Crystal record: Sr3Cu2AgZn3 (P-62c)

This crystal was derived from SrAgIn (P-62m) by replacing In by Zn, then replacing 66.7% of the Ag by Cu in an ordered pattern.

Our DFT code relaxed the cell in r2SCAN, with our DFT code's soft PAW datasets, plane waves to 500 eV, Gaussian smearing of 0.1 eV. That geometry also served for the hybrid HSE06 (our DFT code). A copy was also relaxed with PBEsol (our DFT code) and the machine-learned potential PET-OMat-S.

Computing times, on virtual CPUs of a shared AMD EPYC server
Method | k-points | One run
r2SCAN (our DFT code) | 5×5×4 | 2.5 min on 1 CPU
r2SCAN (VASP) | 5×5×4 | not given
PBEsol (our DFT code) | 5×5×4 | 94 s on 1 CPU
r2SCAN+D3(BJ) (our DFT code) | 5×5×4 | 72 s on 2 CPUs
HSE06 (our DFT code) | 5×5×4 | 2.5 min on 12 CPUs
HSE12s (our DFT code) | 5×5×4 | 2 min on 12 CPUs
PET-OMat-S | n/a | under 1 s on 1 CPU
One run is the wall time to compute the 18-atom cell from scratch, at fixed geometry with those k-points, plus any analysis of its bands, orbitals and charges, which differs between methods.

HSE06 tends to make a metal's bands too wide and its moments too large, so a GGA is often nearer to measurement. The density of states is a broadened average over interpolated bands, and can be 20% or more from the value at the Fermi level itself.

The crystal is hexagonal (P-62c). Its primitive cell in extended XYZ format, in Å:
18
Lattice="7.6783 0 0 -3.8392 6.6496 0 0 0 8.1666" pbc="T T T"
Sr -2.267 3.926 0
Sr -2.267 3.926 4.083
Sr 4.533 0 0
Sr 4.533 0 4.083
Sr 1.573 2.724 0
Sr 1.573 2.724 4.083
Cu 0 0 0
Cu 0 0 4.083
Cu 3.839 2.217 2.042
Cu 0 4.433 6.125
Ag 3.839 2.217 6.125
Ag 0 4.433 2.042
Zn 6.81 1.433 2.042
Zn -0.807 1.469 6.125
Zn 1.675 0.036 2.042
Zn -2.164 6.614 6.125
Zn 3.033 5.181 2.042
Zn 2.97 5.217 6.125

At 0 K, PBEsol finds it unstable, with imaginary vibration at the zone centre (down to 29i cm⁻¹).

Method | Formation energy (eV/atom) | Volume per atom (Å³) | Density of states within 0.4 eV of E_F (states/eV per atom)
r2SCAN | −0.100 | 23.17 | 0.57
HSE06 | n/a | n/a | 0.50
PBEsol | −0.091 | 22.22 | 0.60
PET-OMat-S | −0.141 | 23.68 | n/a

It has no band gap in r2SCAN. It has none in HSE06 or HSE12s either.